Relaxed structures: CuPN2

In CuPN2, every Cu atom was replaced by Na or Ag. Each began in the structure of CuPN2, and the atoms and the lattice relaxed within its symmetry.

NaPN2 (I-42d), relaxed in r2SCAN (our DFT code):
{"group": "I-42d", "cell": {"a": 4.959, "c": 6.983}, "sites": [["N", "8d", 0.1259, 0.75, 0.625], ["Na", "4a", 0, 0, 0], ["P", "4b", 0, 0, 0.5]]}

NaPN2 (I-42d), relaxed in GAM (VASP):
{"group": "I-42d", "cell": {"a": 4.975, "c": 7.101}, "sites": [["N", "8d", 0.1208, 0.75, 0.625], ["Na", "4a", 0, 0, 0], ["P", "4b", 0, 0, 0.5]]}

NaPN2 (I-42d), relaxed in r2SCAN+rVV10 (our DFT code):
{"group": "I-42d", "cell": {"a": 4.953, "c": 6.947}, "sites": [["N", "8d", 0.1275, 0.75, 0.625], ["Na", "4a", 0, 0, 0], ["P", "4b", 0, 0, 0.5]]}

AgPN2 (I-42d), relaxed in LDA (VASP):
{"group": "I-42d", "cell": {"a": 4.754, "c": 7.522}, "sites": [["Ag", "4a", 0, 0, 0], ["N", "8d", 0.1315, 0.75, 0.625], ["P", "4b", 0, 0, 0.5]]}

AgPN2 (I-42d), relaxed in GAM (VASP):
{"group": "I-42d", "cell": {"a": 4.975, "c": 7.431}, "sites": [["Ag", "4a", 0, 0, 0], ["N", "8d", 0.1105, 0.75, 0.625], ["P", "4b", 0, 0, 0.5]]}

NaPN2 (I-42d), held on the lattice of CuPN2, relaxed in r2SCAN (our DFT code):
{"group": "I-42d", "cell": {"a": 4.461, "c": 7.692}, "sites": [["N", "8d", 0.1413, 0.75, 0.625], ["Na", "4a", 0, 0, 0], ["P", "4b", 0, 0, 0.5]]}

NaPN2 (I-42d), held on the lattice of CuPN2, relaxed in PBEsol (our DFT code):
{"group": "I-42d", "cell": {"a": 4.416, "c": 7.765}, "sites": [["N", "8d", 0.1446, 0.75, 0.625], ["Na", "4a", 0, 0, 0], ["P", "4b", 0, 0, 0.5]]}

NaPN2 (I-42d), held on the lattice of CuPN2, relaxed in GAM (VASP):
{"group": "I-42d", "cell": {"a": 4.591, "c": 7.627}, "sites": [["N", "8d", 0.134, 0.75, 0.625], ["Na", "4a", 0, 0, 0], ["P", "4b", 0, 0, 0.5]]}

NaPN2 (I-42d), held on the lattice of CuPN2, relaxed in r2SCAN+rVV10 (our DFT code):
{"group": "I-42d", "cell": {"a": 4.447, "c": 7.685}, "sites": [["N", "8d", 0.1425, 0.75, 0.625], ["Na", "4a", 0, 0, 0], ["P", "4b", 0, 0, 0.5]]}
